Relaxed structures: Fe3Co4Pt

One point defect at a time was put into Fe3Co4Pt: Co vacancy; Pt-on-Co antisite; Fe-on-Pt antisite. The perfect cell has 32 atoms. Its lattice was held, and the atoms relaxed.

Fe3Co4Pt (I4/mmm), spin-polarized, relaxed in PBEsol:
{"group": "I4/mmm", "cell": {"a": 3.902, "c": 12.097}, "sites": [["Co", "8g", 0, 0.5, 0.1356], ["Fe", "2a", 0, 0, 0], ["Fe", "4e", 0, 0, 0.2507], ["Pt", "2b", 0, 0, 0.5]]}

A neutral Co vacancy in Fe3Co4Pt (I4/mmm), 32-atom cell, spin-polarized, relaxed in PBEsol (doubtful: the result may have an error that comes from the set-up or the analysis):
31
Lattice="-1.9509 -1.9509 -6.0483 7.8035 0 0 0 -7.8035 0" pbc="T T T"
Pt 0.007 -7.781 -6.023
Fe 1.923 -5.865 -6.037
Fe -1.925 -5.842 -6.047
Pt -0.026 -3.924 -6.012
Co 3.923 -5.874 -4.5
Co 1.986 -7.812 -4.397
Co 5.818 -7.809 -4.425
Co -0.027 -5.869 -4.373
Co 1.98 -3.895 -4.446
Co 5.826 -3.89 -4.363
Co -0.024 -1.935 -4.425
Co 3.93 -1.931 -4.392
Fe 1.962 -5.86 -3.07
Fe -0.009 -3.898 -3.06
Fe 1.96 -1.945 -3.055
Fe -0.043 -7.808 -2.98
Fe 3.949 -7.793 -2.956
Fe 3.909 -3.91 -3.046
Fe 5.842 -5.929 -2.922
Fe 5.848 -1.866 -2.9
Co 1.948 -3.901 -1.665
Co 0.053 -1.982 -1.656
Co 1.949 -7.805 -1.622
Co 0.053 -5.822 -1.643
Co 3.846 -5.82 -1.649
Co 5.854 -3.898 -1.606
Co 3.852 -1.983 -1.619
Pt 5.846 -5.964 -0.109
Pt 5.875 -1.851 -0.082
Fe 3.932 -7.796 -0.018
Fe 7.772 -7.812 -0.033

A neutral Co vacancy in Fe3Co4Pt (I4/mmm), 32-atom cell, spin-polarized, relaxed in r2SCAN (doubtful: the result may have an error that comes from the set-up or the analysis):
31
Lattice="-1.9937 -1.9937 -5.9882 7.975 0 0 0 -7.975 0" pbc="T T T"
Pt 0.009 -7.962 -5.979
Fe -1.974 -5.974 -5.983
Fe 1.974 -5.987 -5.978
Pt -0.011 -4 -5.975
Co 3.998 -5.991 -4.473
Co 2.01 -7.978 -4.383
Co 5.967 -7.977 -4.411
Co -0.012 -5.989 -4.371
Co 2.006 -3.984 -4.411
Co 5.968 -3.983 -4.374
Co -0.012 -1.986 -4.405
Co 4 -1.984 -4.357
Fe -0.031 -7.981 -2.973
Fe 4.02 -7.963 -2.97
Fe 2.001 -5.984 -2.998
Fe -0.011 -3.982 -3.013
Fe 3.997 -3.999 -3.016
Fe 1.994 -1.991 -2.987
Fe 5.975 -6.045 -2.929
Fe 5.982 -1.928 -2.918
Co 1.994 -7.974 -1.573
Co 0.018 -5.963 -1.588
Co 3.971 -5.961 -1.597
Co 1.994 -3.988 -1.618
Co 5.981 -3.987 -1.572
Co 0.016 -2.013 -1.593
Co 3.972 -2.013 -1.579
Pt 5.976 -6.079 -0.074
Pt 5.989 -1.902 -0.061
Fe 4.052 -7.971 -0.01
Fe 7.908 -0.007 -0.017

A neutral Pt-on-Co antisite in Fe3Co4Pt (I4/mmm), 32-atom cell, spin-polarized, relaxed in PBEsol (doubtful: the result may have an error that comes from the set-up or the analysis):
32
Lattice="-1.9509 -1.9509 -6.0483 7.8035 0 0 0 -7.8035 0" pbc="T T T"
Pt 3.911 -7.7 -5.976
Pt 3.888 -4.008 -5.995
Fe 1.886 -1.961 -5.993
Fe -1.884 -1.94 -6.004
Co 3.887 -1.972 -4.463
Co 1.926 -7.801 -4.419
Co 5.881 -7.803 -4.4
Co 0.02 -5.838 -4.434
Co 1.93 -3.907 -4.386
Co 5.874 -3.902 -4.434
Co 0.014 -1.965 -4.389
Co 3.88 -5.832 -4.338
Fe 0.05 -7.799 -3.086
Fe 3.854 -7.818 -3.118
Fe 5.863 -5.805 -3.084
Fe 5.845 -1.998 -3.08
Fe 1.942 -5.845 -2.977
Fe 0.008 -3.904 -3.011
Fe 3.893 -3.888 -3.023
Fe 1.956 -1.96 -2.996
Co 1.958 -7.805 -1.663
Co 5.85 -3.908 -1.682
Co 3.924 -1.94 -1.653
Pt 5.844 -7.798 -1.598
Co -0.029 -5.858 -1.637
Co 3.929 -5.86 -1.635
Co 1.953 -3.901 -1.621
Co -0.023 -1.943 -1.637
Pt 1.945 -5.869 -0.017
Fe 3.914 -3.895 -0.002
Fe 7.792 -3.909 -0.003
Pt 1.963 -1.933 -0.02

A neutral Pt-on-Co antisite in Fe3Co4Pt (I4/mmm), 32-atom cell, spin-polarized, relaxed in r2SCAN (doubtful: the result may have an error that comes from the set-up or the analysis):
32
Lattice="-1.9937 -1.9937 -5.9882 7.975 0 0 0 -7.975 0" pbc="T T T"
Pt 4.006 -7.882 -5.937
Pt 3.971 -4.08 -5.932
Fe -1.939 -1.979 -5.944
Fe 1.941 -2.007 -5.938
Co 1.982 -7.973 -4.412
Co 5.996 -7.972 -4.369
Co 0.01 -5.974 -4.409
Co 1.978 -3.99 -4.366
Co 5.996 -3.988 -4.418
Co 0.009 -2 -4.367
Co 3.979 -1.999 -4.432
Co 3.977 -5.978 -4.327
Fe 0.068 -7.971 -3.065
Fe 3.919 -7.988 -3.062
Fe 1.99 -5.971 -2.954
Fe 5.987 -5.915 -3.035
Fe 0.009 -3.991 -2.998
Fe 3.976 -3.977 -3
Fe 5.978 -2.058 -3.042
Fe 1.996 -2.005 -2.96
Co 1.993 -7.976 -1.612
Pt 5.981 -7.976 -1.606
Co -0.02 -5.991 -1.606
Co 4.008 -5.991 -1.582
Co 1.993 -3.987 -1.576
Co 5.98 -3.984 -1.634
Co -0.021 -1.984 -1.586
Co 4.009 -1.985 -1.608
Pt 1.979 -5.999 -0.01
Fe 3.997 -3.979 -0.005
Fe 7.966 -3.998 -0.009
Pt 2.007 -1.976 -0.012

A neutral Fe-on-Pt antisite in Fe3Co4Pt (I4/mmm), 32-atom cell, spin-polarized, relaxed in PBEsol (doubtful: the result may have an error that comes from the set-up or the analysis):
{"group": "C2/m", "cell": {"a": 11.036, "b": 11.036, "c": 6.648, "beta": 114.52}, "sites": [["Co", "8j", 0.0556, 0.3749, 0.7265], ["Co", "8j", 0.0569, 0.1224, 0.7406], ["Co", "8j", 0.1861, 0.1224, 0.2581], ["Co", "8j", 0.1928, 0.3751, 0.275], ["Fe", "2a", 0, 0, 0], ["Fe", "4g", 0, 0.253, 0], ["Fe", "4i", 0.1238, 0, 0.4997], ["Fe", "4i", 0.1272, 0.5, 0.5045], ["Fe", "4i", 0.2465, 0.5, 0.9985], ["Fe", "8j", 0.1261, 0.2488, 0.5049], ["Pt", "2b", 0, 0.5, 0], ["Pt", "4e", 0.25, 0.25, 0]]}

A neutral Fe-on-Pt antisite in Fe3Co4Pt (I4/mmm), 32-atom cell, spin-polarized, relaxed in r2SCAN (doubtful: the result may have an error that comes from the set-up or the analysis):
{"group": "C2/m", "cell": {"a": 11.278, "b": 11.278, "c": 6.619, "beta": 115.21}, "sites": [["Co", "8j", 0.0572, 0.3747, 0.7314], ["Co", "8j", 0.0587, 0.1226, 0.7445], ["Co", "8j", 0.1857, 0.1228, 0.254], ["Co", "8j", 0.1923, 0.3751, 0.2705], ["Fe", "2a", 0, 0, 0], ["Fe", "4g", 0, 0.2521, 0], ["Fe", "4i", 0.124, 0, 0.4992], ["Fe", "4i", 0.126, 0.5, 0.5014], ["Fe", "4i", 0.2473, 0.5, 0.9986], ["Fe", "8j", 0.1258, 0.2492, 0.5034], ["Pt", "2b", 0, 0.5, 0], ["Pt", "4e", 0.25, 0.25, 0]]}
